Relaxed structures: MnS2

The amount of Fe in MnS2 was varied, by putting it in place of one Mn atom in cells of 24 and 12 atoms. In each cell the atoms and the lattice relaxed.

MnS2 (Pa-3), spin-polarized, relaxed in PBE (VASP):
{"group": "Pa-3", "cell": {"a": 5.519}, "sites": [["Mn", "4a", 0, 0, 0], ["S", "8c", 0.1184, 0.6184, 0.8816]]}

MnS2 (Pa-3), spin-polarized, relaxed in RPBE (GPAW):
{"group": "Pa-3", "cell": {"a": 5.578}, "sites": [["Mn", "4a", 0, 0, 0], ["S", "8c", 0.1185, 0.6185, 0.8815]]}

Fe substituting for Mn in MnS2 (Pa-3), 12.5% Fe, spin-polarized, relaxed in PBE (VASP):
{"group": "R-3", "cell": {"a": 7.778, "c": 19.113}, "sites": [["Fe", "3a", 0, 0, 0], ["Mn", "3b", 0, 0, 0.5], ["Mn", "9d", 0, 0.5, 0.5], ["Mn", "9e", 0, 0.5, 0], ["S", "6c", 0, 0, 0.191], ["S", "6c", 0, 0, 0.3093], ["S", "18f", 0.0088, 0.7575, 0.0634], ["S", "18f", 0.0097, 0.7543, 0.5638]]}

Fe substituting for Mn in MnS2 (Pa-3), 25% Fe, spin-polarized, relaxed in PBE (VASP):
{"group": "R-3", "cell": {"a": 7.751, "c": 9.555}, "sites": [["Fe", "3a", 0, 0, 0], ["Mn", "9e", 0, 0.5, 0], ["S", "6c", 0, 0, 0.3816], ["S", "18f", 0.0094, 0.2523, 0.8729]]}

Fe substituting for Mn in MnS2 (Pa-3), 25% Fe, spin-polarized, relaxed in RPBE (GPAW):
{"group": "R-3", "cell": {"a": 7.834, "c": 9.658}, "sites": [["Fe", "3a", 0, 0, 0], ["Mn", "9e", 0, 0.5, 0], ["S", "6c", 0, 0, 0.3816], ["S", "18f", 0.0093, 0.2523, 0.8729]]}
